Relaxed structures: Ti2Rh

The amount of Nb in Ti2Rh was varied, by putting it in place of one Ti atom in cells of 54, 27 and 15 atoms. In each cell the atoms and the lattice relaxed.

Ti2Rh (I4/mmm), relaxed in r2SCAN+rVV10 (our DFT code):
{"group": "I4/mmm", "cell": {"a": 3.042, "c": 9.775}, "sites": [["Rh", "2a", 0, 0, 0], ["Ti", "4e", 0, 0, 0.3384]]}

Ti2Rh (I4/mmm), relaxed in optB88-vdW (CP2K):
{"group": "I4/mmm", "cell": {"a": 3.064, "c": 9.812}, "sites": [["Rh", "2a", 0, 0, 0], ["Ti", "4e", 0, 0, 0.3376]]}

Nb substituting for Ti in Ti2Rh (I4/mmm), 2.78% Nb, relaxed in r2SCAN (our DFT code):
{"group": "P4mm", "cell": {"a": 9.151, "c": 9.828}, "sites": [["Nb", "1b", 0.5, 0.5, 0.8336], ["Rh", "1a", 0, 0, 0.0005], ["Rh", "1b", 0.5, 0.5, 0.4997], ["Rh", "4d", 0.1665, 0.1665, 0.4998], ["Rh", "4d", 0.3325, 0.3325, 0.0007], ["Rh", "4e", 0, 0.3332, 0.0005], ["Rh", "4f", 0.1667, 0.5, 0.4998], ["Ti", "1a", 0, 0, 0.3383], ["Ti", "1a", 0, 0, 0.662], ["Ti", "1b", 0.5, 0.5, 0.1626], ["Ti", "4d", 0.1664, 0.1664, 0.1624], ["Ti", "4d", 0.1664, 0.1664, 0.8388], ["Ti", "4d", 0.3319, 0.3319, 0.66], ["Ti", "4d", 0.3333, 0.3333, 0.3379], ["Ti", "4e", 0, 0.3332, 0.6619], ["Ti", "4e", 0, 0.3333, 0.3385], ["Ti", "4f", 0.1655, 0.5, 0.8387], ["Ti", "4f", 0.1662, 0.5, 0.1619]]}

Nb substituting for Ti in Ti2Rh (I4/mmm), 2.78% Nb, relaxed in PBEsol (our DFT code):
{"group": "P4mm", "cell": {"a": 9.104, "c": 9.706}, "sites": [["Nb", "1b", 0.5, 0.5, 0.8335], ["Rh", "1a", 0, 0, 0.0005], ["Rh", "1b", 0.5, 0.5, 0.4997], ["Rh", "4d", 0.1665, 0.1665, 0.4998], ["Rh", "4d", 0.3323, 0.3323, 0.0008], ["Rh", "4e", 0, 0.3332, 0.0005], ["Rh", "4f", 0.1666, 0.5, 0.4997], ["Ti", "1a", 0, 0, 0.3379], ["Ti", "1a", 0, 0, 0.6623], ["Ti", "1b", 0.5, 0.5, 0.1629], ["Ti", "4d", 0.1663, 0.1663, 0.1629], ["Ti", "4d", 0.1664, 0.1664, 0.8383], ["Ti", "4d", 0.332, 0.332, 0.6605], ["Ti", "4d", 0.3333, 0.3333, 0.3374], ["Ti", "4e", 0, 0.3332, 0.6623], ["Ti", "4e", 0, 0.3333, 0.3381], ["Ti", "4f", 0.1656, 0.5, 0.8383], ["Ti", "4f", 0.1663, 0.5, 0.1624]]}

Nb substituting for Ti in Ti2Rh (I4/mmm), 2.78% Nb, relaxed in r2SCAN+rVV10 (our DFT code):
{"group": "P4mm", "cell": {"a": 9.128, "c": 9.794}, "sites": [["Nb", "1b", 0.5, 0.5, 0.8336], ["Rh", "1a", 0, 0, 0.0005], ["Rh", "1b", 0.5, 0.5, 0.4997], ["Rh", "4d", 0.1665, 0.1665, 0.4998], ["Rh", "4d", 0.3325, 0.3325, 0.0007], ["Rh", "4e", 0, 0.3332, 0.0005], ["Rh", "4f", 0.1666, 0.5, 0.4998], ["Ti", "1a", 0, 0, 0.3382], ["Ti", "1a", 0, 0, 0.6621], ["Ti", "1b", 0.5, 0.5, 0.1627], ["Ti", "4d", 0.1664, 0.1664, 0.1625], ["Ti", "4d", 0.1664, 0.1664, 0.8387], ["Ti", "4d", 0.3319, 0.3319, 0.6601], ["Ti", "4d", 0.3333, 0.3333, 0.3378], ["Ti", "4e", 0, 0.3332, 0.6619], ["Ti", "4e", 0, 0.3333, 0.3384], ["Ti", "4f", 0.1655, 0.5, 0.8386], ["Ti", "4f", 0.1663, 0.5, 0.162]]}

Nb substituting for Ti in Ti2Rh (I4/mmm), 2.78% Nb, relaxed in HSE06 (our DFT code):
{"group": "P4mm", "cell": {"a": 9.079, "c": 9.885}, "sites": [["Nb", "1b", 0.5, 0.5, 0.833], ["Rh", "1a", 0, 0, 0.0005], ["Rh", "1b", 0.5, 0.5, 0.5003], ["Rh", "4d", 0.1665, 0.1665, 0.4998], ["Rh", "4d", 0.3329, 0.3329, 0.0006], ["Rh", "4e", 0, 0.3332, 0.0004], ["Rh", "4f", 0.1667, 0.5, 0.4999], ["Ti", "1a", 0, 0, 0.3379], ["Ti", "1a", 0, 0, 0.6623], ["Ti", "1b", 0.5, 0.5, 0.1632], ["Ti", "4d", 0.1664, 0.1664, 0.8385], ["Ti", "4d", 0.1664, 0.1664, 0.1626], ["Ti", "4d", 0.3317, 0.3317, 0.6603], ["Ti", "4d", 0.3333, 0.3333, 0.3377], ["Ti", "4e", 0, 0.3332, 0.6621], ["Ti", "4e", 0, 0.3333, 0.3383], ["Ti", "4f", 0.1653, 0.5, 0.8383], ["Ti", "4f", 0.1662, 0.5, 0.1622]]}

Nb substituting for Ti in Ti2Rh (I4/mmm), 5.56% Nb, relaxed in r2SCAN (our DFT code):
{"group": "I4mm", "cell": {"a": 9.161, "c": 9.835}, "sites": [["Nb", "2a", 0, 0, 0.6668], ["Rh", "2a", 0, 0, 0.3338], ["Rh", "8c", 0.1674, 0.1674, 0.8337], ["Rh", "8d", 0, 0.3332, 0.3337], ["Ti", "2a", 0, 0, 0.9962], ["Ti", "8c", 0.1664, 0.1664, 0.1716], ["Ti", "8c", 0.1679, 0.1679, 0.4942], ["Ti", "8d", 0, 0.3336, 0.9956], ["Ti", "8d", 0, 0.3346, 0.672]]}

Nb substituting for Ti in Ti2Rh (I4/mmm), 5.56% Nb, relaxed in PBEsol (our DFT code):
{"group": "I4mm", "cell": {"a": 9.115, "c": 9.71}, "sites": [["Nb", "2a", 0, 0, 0.6668], ["Rh", "2a", 0, 0, 0.3337], ["Rh", "8c", 0.1676, 0.1676, 0.8337], ["Rh", "8d", 0, 0.3332, 0.3336], ["Ti", "2a", 0, 0, 0.9963], ["Ti", "8c", 0.1664, 0.1664, 0.1711], ["Ti", "8c", 0.1678, 0.1678, 0.4947], ["Ti", "8d", 0, 0.3335, 0.9961], ["Ti", "8d", 0, 0.3345, 0.6716]]}

Nb substituting for Ti in Ti2Rh (I4/mmm), 5.56% Nb, relaxed in r2SCAN+rVV10 (our DFT code):
{"group": "I4mm", "cell": {"a": 9.138, "c": 9.8}, "sites": [["Nb", "2a", 0, 0, 0.6668], ["Rh", "2a", 0, 0, 0.3338], ["Rh", "8c", 0.1674, 0.1674, 0.8337], ["Rh", "8d", 0, 0.3332, 0.3337], ["Ti", "2a", 0, 0, 0.9963], ["Ti", "8c", 0.1664, 0.1664, 0.1715], ["Ti", "8c", 0.1679, 0.1679, 0.4943], ["Ti", "8d", 0, 0.3335, 0.9957], ["Ti", "8d", 0, 0.3346, 0.6719]]}

Nb substituting for Ti in Ti2Rh (I4/mmm), 5.56% Nb, relaxed in HSE06 (our DFT code):
{"group": "I4mm", "cell": {"a": 9.088, "c": 9.895}, "sites": [["Nb", "2a", 0, 0, 0.6661], ["Rh", "2a", 0, 0, 0.3344], ["Rh", "8c", 0.1669, 0.1669, 0.8335], ["Rh", "8d", 0, 0.3332, 0.3337], ["Ti", "2a", 0, 0, 0.9969], ["Ti", "8c", 0.1664, 0.1664, 0.1716], ["Ti", "8c", 0.1682, 0.1682, 0.4943], ["Ti", "8d", 0, 0.3335, 0.9959], ["Ti", "8d", 0, 0.3348, 0.6717]]}

Nb substituting for Ti in Ti2Rh (I4/mmm), 10% Nb, relaxed in r2SCAN (our DFT code):
{"group": "I4", "cell": {"a": 6.84, "c": 9.851}, "sites": [["Nb", "2a", 0, 0, 0.1339], ["Rh", "2a", 0, 0, 0.8012], ["Rh", "8c", 0.1006, 0.6985, 0.3005], ["Ti", "2a", 0, 0, 0.4633], ["Ti", "8c", 0.0989, 0.7009, 0.6387], ["Ti", "8c", 0.1012, 0.698, 0.9611]]}

Nb substituting for Ti in Ti2Rh (I4/mmm), 10% Nb, relaxed in PBEsol (our DFT code):
{"group": "I4", "cell": {"a": 6.81, "c": 9.712}, "sites": [["Nb", "2a", 0, 0, 0.134], ["Rh", "2a", 0, 0, 0.8012], ["Rh", "8c", 0.1004, 0.6981, 0.3004], ["Ti", "2a", 0, 0, 0.4634], ["Ti", "8c", 0.099, 0.7009, 0.6383], ["Ti", "8c", 0.1012, 0.6982, 0.9616]]}

Nb substituting for Ti in Ti2Rh (I4/mmm), 10% Nb, relaxed in r2SCAN+rVV10 (our DFT code):
{"group": "I4", "cell": {"a": 6.823, "c": 9.815}, "sites": [["Nb", "2a", 0, 0, 0.134], ["Rh", "2a", 0, 0, 0.8012], ["Rh", "8c", 0.1005, 0.6985, 0.3005], ["Ti", "2a", 0, 0, 0.4633], ["Ti", "8c", 0.0988, 0.7009, 0.6386], ["Ti", "8c", 0.1012, 0.698, 0.9612]]}

Nb substituting for Ti in Ti2Rh (I4/mmm), 10% Nb, relaxed in HSE06 (our DFT code):
{"group": "I4", "cell": {"a": 6.776, "c": 9.933}, "sites": [["Nb", "2a", 0, 0, 0.1332], ["Rh", "2a", 0, 0, 0.8016], ["Rh", "8c", 0.1001, 0.6993, 0.3005], ["Ti", "2a", 0, 0, 0.4642], ["Ti", "8c", 0.0986, 0.7009, 0.6384], ["Ti", "8c", 0.1012, 0.6976, 0.9614]]}

Nb substituting for Ti in Ti2Rh (I4/mmm), 10% Nb, relaxed in optB88-vdW (CP2K):
{"group": "I4", "cell": {"a": 6.883, "c": 9.838}, "sites": [["Nb", "2a", 0, 0, 0.133], ["Rh", "2a", 0, 0, 0.801], ["Rh", "8c", 0.1008, 0.6978, 0.3007], ["Ti", "2a", 0, 0, 0.4637], ["Ti", "8c", 0.0989, 0.701, 0.6382], ["Ti", "8c", 0.1015, 0.6978, 0.9617]]}
